Relaxed structures: SrNbO3

Biaxial strain was applied to SrNbO3 in the (110) plane. Positive strain is tensile. Indices refer to the conventional cell of the ordered crystal (Pm-3m). The atoms and the rest of the lattice relaxed, so that the only stress is the imposed one.

SrNbO3 (Pm-3m), -1.5% biaxial strain in the (110) plane, relaxed in PBE (VASP):
{"group": "Cmmm", "cell": {"a": 5.657, "b": 5.822, "c": 4.0}, "sites": [["Nb", "2a", 0, 0, 0], ["O", "2d", 0, 0, 0.5], ["O", "4e", 0.25, 0.25, 0], ["Sr", "2c", 0, 0.5, 0.5]]}

SrNbO3 (Pm-3m), -0.75% biaxial strain in the (110) plane, relaxed in PBE (VASP):
{"group": "Cmmm", "cell": {"a": 5.701, "b": 5.782, "c": 4.031}, "sites": [["Nb", "2a", 0, 0, 0], ["O", "2d", 0, 0, 0.5], ["O", "4e", 0.25, 0.25, 0], ["Sr", "2c", 0, 0.5, 0.5]]}

SrNbO3 (Pm-3m), +0.75% biaxial strain in the (110) plane, relaxed in PBE (VASP):
{"group": "Cmmm", "cell": {"a": 5.706, "b": 5.787, "c": 4.092}, "sites": [["Nb", "2a", 0, 0, 0], ["O", "2d", 0, 0, 0.5], ["O", "4e", 0.25, 0.25, 0], ["Sr", "2c", 0, 0.5, 0.5]]}

SrNbO3 (Pm-3m), +1.5% biaxial strain in the (110) plane, relaxed in PBE (VASP):
{"group": "Cmmm", "cell": {"a": 5.669, "b": 5.83, "c": 4.122}, "sites": [["Nb", "2a", 0, 0, 0], ["O", "2d", 0, 0, 0.5], ["O", "4e", 0.25, 0.25, 0], ["Sr", "2c", 0, 0.5, 0.5]]}

SrNbO3 (Pm-3m), +1.5% biaxial strain in the (110) plane, other dimensions held, relaxed in PBE (VASP):
{"group": "Cmmm", "cell": {"a": 5.744, "b": 5.83, "c": 4.122}, "sites": [["Nb", "2a", 0, 0, 0], ["O", "2d", 0, 0, 0.5], ["O", "4e", 0.25, 0.25, 0], ["Sr", "2c", 0, 0.5, 0.5]]}
